Relaxed structures: Si2N2O

One point defect at a time was put into Si2N2O: O vacancy; Si vacancy. The perfect cell has 30 atoms. Its lattice was held, and the atoms relaxed.

A neutral O vacancy in Si2N2O (Cmc21), 30-atom cell, relaxed in PBE (VASP):
29
Lattice="-4.4827 -2.7738 4.8956 4.4827 -2.7738 4.8956 0 5.5476 4.8956" pbc="T T T"
O 0 0.976 1.043
O 0 -1.194 3.53
Si -1.6 -0.843 3.759
Si 1.6 -0.843 3.759
N -1.988 -0.662 5.449
N 1.988 -0.662 5.449
O 0 1.191 5.956
Si -2.862 -1.963 6.21
Si 2.862 -1.963 6.21
Si -1.603 0.869 6.203
Si 1.603 0.869 6.203
N -2.526 -2.08 7.907
N 2.526 -2.08 7.907
N -1.974 0.699 7.891
N 1.974 0.699 7.891
N -2.598 3.47 7.913
N 2.598 3.47 7.913
O 0 -1.143 8.356
Si -1.583 -0.823 8.65
Si 1.583 -0.823 8.65
Si -2.873 1.936 8.713
Si 2.873 1.936 8.713
N -1.889 -0.669 10.352
N 1.889 -0.669 10.352
N -2.306 2.101 10.355
N 2.306 2.101 10.355
Si -1.336 0.829 11.134
Si 1.336 0.829 11.134
O 0 -1.191 13.512

A neutral Si vacancy in Si2N2O (Cmc21), 30-atom cell, spin-polarized, relaxed in PBE (VASP):
29
Lattice="-4.4827 -2.7738 4.8956 4.4827 -2.7738 4.8956 0 5.5476 4.8956" pbc="T T T"
O -0.024 -1.263 3.515
Si 1.545 -0.866 3.737
Si -1.595 -0.851 3.752
N -1.759 -0.691 5.461
N 1.898 -0.707 5.461
O 0.014 1.215 6.009
Si 2.919 -1.944 6.196
Si 1.593 0.844 6.22
Si -1.575 0.853 6.231
N 2.517 -2.104 7.881
N -1.966 0.715 7.905
N 1.992 0.679 7.898
N 2.521 3.441 7.921
N -2.536 3.454 7.914
N -2.595 -2.064 8.134
O 0.008 -1.128 8.391
Si -1.579 -0.807 8.646
Si 1.602 -0.843 8.649
Si 2.909 1.926 8.686
Si -2.909 1.954 8.697
N 1.954 -0.699 10.346
N -1.932 -0.681 10.368
N -2.573 1.986 10.386
N 2.52 2.065 10.365
O -0.089 -4.206 10.646
O 0.008 1.188 10.882
Si -1.559 0.837 11.15
Si 1.587 0.822 11.122
O 0.003 -1.187 13.329
